Relaxed structures: HfZrSe2Te2

In HfZrSe2Te2, every Zr atom was replaced by Ti, Sn or Pt. Each began in the structure of HfZrSe2Te2, and the atoms and the lattice relaxed within its symmetry.

HfZrSe2Te2 (Pm), relaxed in r2SCAN+D3(BJ) (our DFT code):
{"group": "Pm", "cell": {"a": 6.497, "b": 3.875, "c": 6.708, "beta": 90.0}, "sites": [["Hf", "1a", 0.982, 0, 0.0004], ["Se", "1a", 0.7539, 0, 0.3292], ["Se", "1b", 0.7562, 0.5, 0.8373], ["Te", "1a", 0.2643, 0, 0.6677], ["Te", "1b", 0.264, 0.5, 0.1654], ["Zr", "1b", 0.9796, 0.5, 0.4999]]}

HfZrSe2Te2 (Pm), relaxed in rVV10 (our DFT code):
{"group": "Pm", "cell": {"a": 6.513, "b": 3.905, "c": 6.758, "beta": 90.01}, "sites": [["Hf", "1a", 0.9813, 0, 0.0004], ["Se", "1a", 0.749, 0, 0.3296], ["Se", "1b", 0.7511, 0.5, 0.8367], ["Te", "1a", 0.2697, 0, 0.6677], ["Te", "1b", 0.2694, 0.5, 0.1656], ["Zr", "1b", 0.9795, 0.5, 0.5]]}

HfZrSe2Te2 (Pm), relaxed in LDA (GPAW):
{"group": "Pm", "cell": {"a": 6.285, "b": 3.741, "c": 6.487, "beta": 90.06}, "sites": [["Hf", "1a", 0.9812, 0, 0.9997], ["Se", "1a", 0.7404, 0, 0.6702], ["Se", "1b", 0.7425, 0.5, 0.1633], ["Te", "1a", 0.2783, 0, 0.3322], ["Te", "1b", 0.2777, 0.5, 0.8346], ["Zr", "1b", 0.9799, 0.5, 0.5]]}

HfZrSe2Te2 (Pm), relaxed in BEEF-vdW (VASP):
{"group": "Pm", "cell": {"a": 6.737, "b": 3.891, "c": 6.931, "beta": 90.02}, "sites": [["Hf", "1a", 0.0006, 0, 0.982], ["Se", "1a", 0.3289, 0, 0.7655], ["Se", "1b", 0.8372, 0.5, 0.7678], ["Te", "1a", 0.6679, 0, 0.2522], ["Te", "1b", 0.1655, 0.5, 0.2521], ["Zr", "1b", 0.4999, 0.5, 0.9804]]}

HfZrSe2Te2 (Pm), relaxed in HSE06+D3(BJ) (our DFT code):
{"group": "Pm", "cell": {"a": 6.226, "b": 3.806, "c": 6.569, "beta": 90.03}, "sites": [["Hf", "1a", 0.9821, 0, 0.9997], ["Se", "1a", 0.74, 0, 0.6692], ["Se", "1b", 0.7418, 0.5, 0.1635], ["Te", "1a", 0.2778, 0, 0.3332], ["Te", "1b", 0.2776, 0.5, 0.8343], ["Zr", "1b", 0.9806, 0.5, 0.5001]]}

HfTiSe2Te2 (Pm), relaxed in rVV10 (our DFT code):
{"group": "Pm", "cell": {"a": 6.476, "b": 3.801, "c": 6.58, "beta": 90.03}, "sites": [["Hf", "1a", 0.9756, 0, 0.9996], ["Se", "1a", 0.7592, 0, 0.6563], ["Se", "1b", 0.7491, 0.5, 0.1764], ["Te", "1a", 0.2639, 0, 0.34], ["Te", "1b", 0.2696, 0.5, 0.8269], ["Ti", "1b", 0.9826, 0.5, 0.5007]]}

HfTiSe2Te2 (Pm), relaxed in BEEF-vdW (VASP):
{"group": "Pm", "cell": {"a": 6.554, "b": 3.787, "c": 6.807, "beta": 90.04}, "sites": [["Hf", "1a", 0.9995, 0, 0.9758], ["Se", "1a", 0.6567, 0, 0.7721], ["Se", "1b", 0.1758, 0.5, 0.7626], ["Te", "1a", 0.3395, 0, 0.2504], ["Te", "1b", 0.8275, 0.5, 0.2552], ["Ti", "1b", 0.501, 0.5, 0.9839]]}

HfTiSe2Te2 (Pm), relaxed in HSE06+D3(BJ) (our DFT code):
{"group": "Pm", "cell": {"a": 6.19, "b": 3.68, "c": 6.361, "beta": 90.08}, "sites": [["Hf", "1a", 0.9764, 0, 0.9995], ["Se", "1a", 0.7501, 0, 0.6542], ["Se", "1b", 0.7385, 0.5, 0.1786], ["Te", "1a", 0.2721, 0, 0.3412], ["Te", "1b", 0.2787, 0.5, 0.8262], ["Ti", "1b", 0.9842, 0.5, 0.5004]]}

HfSnSe2Te2 (Pm), relaxed in rVV10 (our DFT code):
{"group": "Pm", "cell": {"a": 6.61, "b": 3.899, "c": 7.111, "beta": 90.61}, "sites": [["Hf", "1a", 0.9506, 0, 0.9971], ["Se", "1a", 0.7549, 0, 0.6683], ["Se", "1b", 0.7499, 0.5, 0.1633], ["Sn", "1b", 0.0144, 0.5, 0.5127], ["Te", "1a", 0.2676, 0, 0.298], ["Te", "1b", 0.2626, 0.5, 0.8606]]}

HfSnSe2Te2 (Pm), relaxed in BEEF-vdW (VASP):
{"group": "Pm", "cell": {"a": 7.081, "b": 3.896, "c": 7.104, "beta": 90.71}, "sites": [["Hf", "1a", 0.9985, 0, 0.9515], ["Se", "1a", 0.667, 0, 0.7768], ["Se", "1b", 0.1641, 0.5, 0.7668], ["Sn", "1b", 0.5117, 0.5, 0.0154], ["Te", "1a", 0.295, 0, 0.2485], ["Te", "1b", 0.8636, 0.5, 0.2411]]}

HfSnSe2Te2 (Pm), relaxed in HSE06+D3(BJ) (our DFT code):
{"group": "Pm", "cell": {"a": 6.284, "b": 3.749, "c": 6.948, "beta": 90.5}, "sites": [["Hf", "1a", 0.9552, 0, 0.9959], ["Se", "1a", 0.7474, 0, 0.6614], ["Se", "1b", 0.7433, 0.5, 0.1679], ["Sn", "1b", 0.0128, 0.5, 0.5152], ["Te", "1a", 0.2684, 0, 0.3078], ["Te", "1b", 0.2728, 0.5, 0.8517]]}

HfSnSe2Te2 (Pm), relaxed in optB88-vdW (CP2K):
{"group": "Pm", "cell": {"a": 6.613, "b": 3.908, "c": 7.142, "beta": 90.38}, "sites": [["Hf", "1a", 0.9551, 0, 0.9979], ["Se", "1a", 0.7556, 0, 0.6725], ["Se", "1b", 0.7515, 0.5, 0.1574], ["Sn", "1b", 0.013, 0.5, 0.5148], ["Te", "1a", 0.2637, 0, 0.3001], ["Te", "1b", 0.261, 0.5, 0.8573]]}

HfPtSe2Te2 (Pm), relaxed in r2SCAN+D3(BJ) (our DFT code):
{"group": "Pm", "cell": {"a": 6.345, "b": 3.853, "c": 6.385, "beta": 91.36}, "sites": [["Hf", "1a", 0.0367, 0, 0.9757], ["Pt", "1b", 0.4765, 0.5, 0.9951], ["Se", "1a", 0.3533, 0, 0.7431], ["Se", "1b", 0.8164, 0.5, 0.7742], ["Te", "1a", 0.65, 0, 0.2289], ["Te", "1b", 0.1671, 0.5, 0.283]]}

HfPtSe2Te2 (Pm), relaxed in rVV10 (our DFT code):
{"group": "Pm", "cell": {"a": 6.357, "b": 3.92, "c": 6.433, "beta": 91.19}, "sites": [["Hf", "1a", 0.976, 0, 0.0405], ["Pt", "1b", 0.9947, 0.5, 0.4737], ["Se", "1a", 0.7346, 0, 0.3533], ["Se", "1b", 0.7689, 0.5, 0.8209], ["Te", "1a", 0.2337, 0, 0.6512], ["Te", "1b", 0.2921, 0.5, 0.1604]]}

HfPtSe2Te2 (Pm), relaxed in LDA (GPAW):
{"group": "Pm", "cell": {"a": 6.09, "b": 3.794, "c": 6.155, "beta": 90.79}, "sites": [["Hf", "1a", 0.9838, 0, 0.0512], ["Pt", "1b", 0.9884, 0.5, 0.4643], ["Se", "1a", 0.7219, 0, 0.358], ["Se", "1b", 0.7685, 0.5, 0.8255], ["Te", "1a", 0.2275, 0, 0.6477], ["Te", "1b", 0.31, 0.5, 0.1533]]}

HfPtSe2Te2 (Pm), relaxed in BEEF-vdW (VASP):
{"group": "Pm", "cell": {"a": 6.402, "b": 3.895, "c": 6.765, "beta": 90.4}, "sites": [["Hf", "1a", 0.9579, 0, 0.9791], ["Pt", "1b", 0.5261, 0.5, 0.9936], ["Se", "1a", 0.6426, 0, 0.7484], ["Se", "1b", 0.1739, 0.5, 0.7881], ["Te", "1a", 0.3564, 0, 0.2163], ["Te", "1b", 0.843, 0.5, 0.2745]]}

HfPtSe2Te2 (Pm), relaxed in HSE06+D3(BJ) (our DFT code):
{"group": "Pm", "cell": {"a": 6.088, "b": 3.814, "c": 6.188, "beta": 92.18}, "sites": [["Hf", "1a", 0.978, 0, 0.0397], ["Pt", "1b", 0.9926, 0.5, 0.4733], ["Se", "1a", 0.729, 0, 0.3531], ["Se", "1b", 0.7615, 0.5, 0.8136], ["Te", "1a", 0.2382, 0, 0.652], ["Te", "1b", 0.3007, 0.5, 0.1683]]}

HfPtSe2Te2 (Pm), relaxed in optB88-vdW (CP2K):
{"group": "Pm", "cell": {"a": 6.429, "b": 3.909, "c": 6.438, "beta": 90.98}, "sites": [["Hf", "1a", 0.9772, 0, 0.0379], ["Pt", "1b", 0.9928, 0.5, 0.4754], ["Se", "1a", 0.7405, 0, 0.3519], ["Se", "1b", 0.7719, 0.5, 0.8219], ["Te", "1a", 0.2318, 0, 0.6519], ["Te", "1b", 0.2858, 0.5, 0.161]]}

HfTiSe2Te2 (Pm), held on the lattice of HfZrSe2Te2, relaxed in r2SCAN+D3(BJ) (our DFT code):
{"group": "Pm", "cell": {"a": 6.496, "b": 3.875, "c": 6.708, "beta": 90.0}, "sites": [["Hf", "1a", 0.9749, 0, 0.0001], ["Se", "1a", 0.7718, 0, 0.3433], ["Se", "1b", 0.7621, 0.5, 0.824], ["Te", "1a", 0.2519, 0, 0.6607], ["Te", "1b", 0.2564, 0.5, 0.1735], ["Ti", "1b", 0.9828, 0.5, 0.4983]]}

HfTiSe2Te2 (Pm), held on the lattice of HfZrSe2Te2, relaxed in rVV10 (our DFT code):
{"group": "Pm", "cell": {"a": 6.515, "b": 3.905, "c": 6.758, "beta": 90.01}, "sites": [["Hf", "1a", 0.9753, 0, 0.0003], ["Se", "1a", 0.767, 0, 0.343], ["Se", "1b", 0.7573, 0.5, 0.824], ["Te", "1a", 0.257, 0, 0.66], ["Te", "1b", 0.2622, 0.5, 0.1735], ["Ti", "1b", 0.9812, 0.5, 0.4992]]}

HfTiSe2Te2 (Pm), held on the lattice of HfZrSe2Te2, relaxed in BEEF-vdW (VASP):
{"group": "Pm", "cell": {"a": 6.738, "b": 3.891, "c": 6.928, "beta": 90.02}, "sites": [["Hf", "1a", 0.9996, 0, 0.976], ["Se", "1a", 0.6577, 0, 0.7827], ["Se", "1b", 0.175, 0.5, 0.7738], ["Te", "1a", 0.3395, 0, 0.2402], ["Te", "1b", 0.827, 0.5, 0.2448], ["Ti", "1b", 0.5012, 0.5, 0.9825]]}

HfTiSe2Te2 (Pm), held on the lattice of HfZrSe2Te2, relaxed in HSE06+D3(BJ) (our DFT code):
{"group": "Pm", "cell": {"a": 6.23, "b": 3.805, "c": 6.569, "beta": 90.03}, "sites": [["Hf", "1a", 0.9745, 0, 0.9998], ["Se", "1a", 0.7597, 0, 0.3463], ["Se", "1b", 0.7477, 0.5, 0.8215], ["Te", "1a", 0.2639, 0, 0.6602], ["Te", "1b", 0.269, 0.5, 0.1745], ["Ti", "1b", 0.9852, 0.5, 0.4976]]}

HfTiSe2Te2 (Pm), held on the lattice of HfZrSe2Te2, relaxed in optB88-vdW (CP2K):
{"group": "Pm", "cell": {"a": 6.577, "b": 3.895, "c": 6.744, "beta": 90.0}, "sites": [["Hf", "1a", 0.9753, 0, 0.0003], ["Se", "1a", 0.7701, 0, 0.3422], ["Se", "1b", 0.7608, 0.5, 0.8253], ["Te", "1a", 0.2525, 0, 0.6611], ["Te", "1b", 0.2576, 0.5, 0.1728], ["Ti", "1b", 0.9836, 0.5, 0.4982]]}
